CrW3Sb8 (P422)

CrW3Sb8 was modelled from CrSb2 (I4/mcm) by replacing 75% of the Cr by W in an ordered pattern.

We optimised the atoms and lattice with plane-wave r2SCAN in our DFT code, keeping the symmetry. We then ran PBEsol+SOC (VASP) on the result. For comparison we relaxed it with the hybrid HSE06 (our DFT code) and PBEsol (our DFT code).

Computing times, on virtual CPUs of a shared AMD EPYC server
Method | k-points | One run
r2SCAN (our DFT code) | 6×5×5 | 3.2 min on 1 CPU
PBEsol (our DFT code) | 6×5×5 | 2 min on 1 CPU
PBEsol+SOC (VASP) | 6×5×5 | not given
SCAN (VASP) | 6×5×5 | not given
HSE06 (our DFT code) | 6×5×5 | 2.4 min on 16 CPUs
PBEsol+DMFT (w2dynamics) | 6×6×6 | not given
One run is the wall time to compute the 12-atom cell from scratch, at fixed geometry with those k-points, plus any analysis of its bands, orbitals and charges, which differs between methods. DMFT's k-points and times are for primitive cells, which can have fewer atoms, and one run covers its bands and all the iterations of its loop.

r2SCAN tends to overstate a metal's moments. HSE06 tends to make a metal's bands too wide and its moments too large, so a GGA is often nearer to measurement. The density of states is a broadened average over interpolated bands, and can be 20% or more from the value at the Fermi level itself. Bulk CrW3Sb8 was computed with parallel spins. At its relaxed geometry under PBEsol, the lower of two antiparallel starts ends about 15 meV per magnetic atom lower, so the moment, gap and stability given are not the ground state's. That test may not hold for r2SCAN, which finds much larger moments.

Tetragonal, P422 (No. 89), with a = 6.628 Å, c = 5.782 Å
W 1a (0, 0, 0), 1d (1/2, 1/2, 1/2), 1c (1/2, 1/2, 0)
Cr 1b (0, 0, 1/2)
Sb 8p (0.156, 0.345, 0.245)

Property | r2SCAN | HSE06 | PBEsol | PBEsol+SOC
Formation energy (eV/atom) | 0.302 | n/a | 0.229 | n/a
Spin moment per atom (μB) | 0.27 | 0.44 | 0.18 | 0.22
Volume per atom (Å³) | 21.17 | n/a | 20.33 | n/a
Bulk modulus (GPa) | n/a | n/a | 119 | n/a
Density of states within 0.4 eV of E_F (states/eV per atom) | 0.61 | 0.35 | 0.66 | 0.70
Shear modulus (GPa) | n/a | n/a | 54 | n/a

It has no band gap in r2SCAN, and the states at the Fermi level are mainly W d and Sb p. It has none in HSE06 either. Dynamical mean-field theory (PBEsol+DMFT in w2dynamics; U = 4.5 eV and J = 0.7 eV on Cr d; a static U of 2 eV on Sb p) describes the paramagnet at 600 K. Such results depend on U and J, and some true Mott insulators stay metals. The paramagnet is a metal whose carriers scatter off the localised d electrons of Cr, so no mass enhancement is given. It has unscreened d moments of up to 3.5 μB.

At 0 K, r2SCAN finds no imaginary vibration at the zone centre, though the machine-learned potential MACE-MPA-0 finds a vibration that is very soft or unstable. In r2SCAN it is unstable against its elements.